Relaxed structures: Co4Cu3Al

In Co4Cu3Al, every Cu atom was replaced by Ru or Ag. Each began in the structure of Co4Cu3Al, and the atoms and the lattice relaxed within its symmetry.

Co4Ru3Al (Cm), held on the lattice of Co4Cu3Al, spin-polarized, relaxed in PBEsol (VASP):
{"group": "Cm", "cell": {"a": 8.269, "b": 2.537, "c": 8.604, "beta": 101.28}, "sites": [["Al", "2a", 0.2427, 0, 0.3648], ["Co", "2a", 0.0117, 0, 0.0129], ["Co", "2a", 0.2563, 0.5, 0.1309], ["Co", "2a", 0.4907, 0.5, 0.4901], ["Co", "2a", 0.4967, 0, 0.2432], ["Ru", "2a", 0.2427, 0.5, 0.621], ["Ru", "2a", 0.2593, 0, 0.8902], ["Ru", "2a", 0.4999, 0, 0.747]]}
